Relaxed structures: Sb2Se2Te

One point defect at a time was put into Sb2Se2Te: Se vacancy (6-fold site); Sb-on-Se antisite (3-fold site); Sb interstitial. The perfect cell has 35 atoms. Its lattice was held, and the atoms relaxed.

A neutral Se vacancy (6-fold site) in Sb2Se2Te (R3m), 35-atom cell, relaxed in PBE+D3(BJ) (VASP):
{"group": "R3", "cell": {"a": 10.866, "c": 28.601}, "sites": [["Sb", "3a", 0, 0, 0.0354], ["Sb", "3a", 0, 0, 0.8231], ["Sb", "9b", 0.0435, 0.81, 0.4987], ["Sb", "9b", 0.0586, 0.8169, 0.7029], ["Sb", "9b", 0.1453, 0.4296, 0.8273], ["Sb", "9b", 0.1699, 0.4624, 0.0376], ["Se", "3a", 0, 0, 0.6493], ["Se", "9b", 0.0462, 0.8121, 0.3149], ["Se", "9b", 0.0469, 0.8056, 0.0995], ["Se", "9b", 0.1369, 0.4304, 0.6518], ["Se", "9b", 0.1433, 0.4275, 0.4312], ["Te", "3a", 0, 0, 0.2233], ["Te", "9b", 0.0423, 0.807, 0.8893], ["Te", "9b", 0.1379, 0.4239, 0.227]]}

A neutral Sb-on-Se antisite (3-fold site) in Sb2Se2Te (R3m), 35-atom cell, relaxed in PBE+D3(BJ) (VASP):
{"group": "R3", "cell": {"a": 10.866, "c": 28.601}, "sites": [["Sb", "3a", 0, 0, 0.0372], ["Sb", "3a", 0, 0, 0.6391], ["Sb", "3a", 0, 0, 0.8301], ["Sb", "9b", 0.0476, 0.8092, 0.7002], ["Sb", "9b", 0.049, 0.8089, 0.4974], ["Sb", "9b", 0.141, 0.429, 0.0376], ["Sb", "9b", 0.1449, 0.4292, 0.8284], ["Se", "3a", 0, 0, 0.4321], ["Se", "9b", 0.0454, 0.8088, 0.3164], ["Se", "9b", 0.0521, 0.8133, 0.1], ["Se", "9b", 0.1432, 0.4292, 0.4325], ["Se", "9b", 0.1449, 0.4302, 0.6496], ["Te", "3a", 0, 0, 0.225], ["Te", "9b", 0.0481, 0.8103, 0.8923], ["Te", "9b", 0.14, 0.4248, 0.2257]]}

A neutral Sb interstitial in Sb2Se2Te (R3m), 35-atom cell, relaxed in PBE+D3(BJ) (VASP):
36
Lattice="-2.0535 -10.6701 0 8.2139 -7.1134 0 2.0535 -5.9279 9.5337" pbc="T T T"
Se 4.024 -14.225 0.026
Se 6.177 -17.81 0.068
Se 2.122 -10.752 0.107
Se 6.109 -10.678 0.068
Se 0.304 -7.305 0.141
Se 4.189 -7.092 0.078
Se 1.961 -3.56 0.059
Sb 6.126 -15.402 1.803
Sb -0.005 -11.872 1.812
Sb 4.035 -4.708 1.842
Sb 2.219 -8.312 1.88
Sb 6.118 -8.323 1.885
Sb -0.011 -4.908 1.873
Sb 4.113 -11.842 2.004
Te 4.04 -16.542 3.526
Te 0.029 -9.392 3.529
Te 8.18 -9.61 3.559
Te 2.037 -13.061 3.681
Te 6.181 -13.128 3.699
Te 2.071 -5.957 3.664
Te 4.21 -9.535 3.794
Sb 7.695 -18.667 5.613
Se 5.456 -17.41 6.164
Se 8.196 -14.257 6.25
Se 4.113 -14.182 6.294
Se 6.232 -10.702 6.251
Se 4.033 -7.169 6.292
Se 0.12 -14.351 6.42
Se 2.206 -10.708 6.392
Sb 6.134 -15.328 7.849
Sb 4.222 -11.886 7.814
Sb 8.247 -11.882 7.782
Sb 2.014 -8.314 7.804
Sb 3.977 -19.036 7.859
Sb 2.135 -15.515 7.867
Sb 8.342 -19.074 8.324
